Relaxed structures: Sc3InN4

Biaxial strain was applied to Sc3InN4 in the (0001) plane. Positive strain is tensile. Indices refer to the conventional cell of the ordered crystal (R-3m). On the cubic axes of the simpler crystal in which Sc and In aren't told apart, (0001) is of the type {111}. The atoms and the rest of the lattice relaxed, so that the only stress is the imposed one.

Sc3InN4 (R-3m), -0.8% biaxial strain in the (0001) plane, relaxed in PBE (VASP):
{"group": "R-3m", "cell": {"a": 3.214, "c": 31.566}, "sites": [["In", "3b", 0, 0, 0.5], ["N", "6c", 0, 0, 0.1224], ["N", "6c", 0, 0, 0.3746], ["Sc", "3a", 0, 0, 0], ["Sc", "6c", 0, 0, 0.2507]]}

Sc3InN4 (R-3m), +0.8% biaxial strain in the (0001) plane, relaxed in PBE (VASP):
{"group": "R-3m", "cell": {"a": 3.266, "c": 31.328}, "sites": [["In", "3b", 0, 0, 0.5], ["N", "6c", 0, 0, 0.1224], ["N", "6c", 0, 0, 0.3746], ["Sc", "3a", 0, 0, 0], ["Sc", "6c", 0, 0, 0.2506]]}

Sc3InN4 (R-3m), +1.6% biaxial strain in the (0001) plane, relaxed in PBE (VASP):
{"group": "R-3m", "cell": {"a": 3.291, "c": 31.211}, "sites": [["In", "3b", 0, 0, 0.5], ["N", "6c", 0, 0, 0.1224], ["N", "6c", 0, 0, 0.3746], ["Sc", "3a", 0, 0, 0], ["Sc", "6c", 0, 0, 0.2506]]}

Sc3InN4 (R-3m), +1.6% biaxial strain in the (0001) plane, other dimensions held, relaxed in PBE (VASP):
{"group": "R-3m", "cell": {"a": 3.291, "c": 31.447}, "sites": [["In", "3b", 0, 0, 0.5], ["N", "6c", 0, 0, 0.1224], ["N", "6c", 0, 0, 0.3746], ["Sc", "3a", 0, 0, 0], ["Sc", "6c", 0, 0, 0.2506]]}
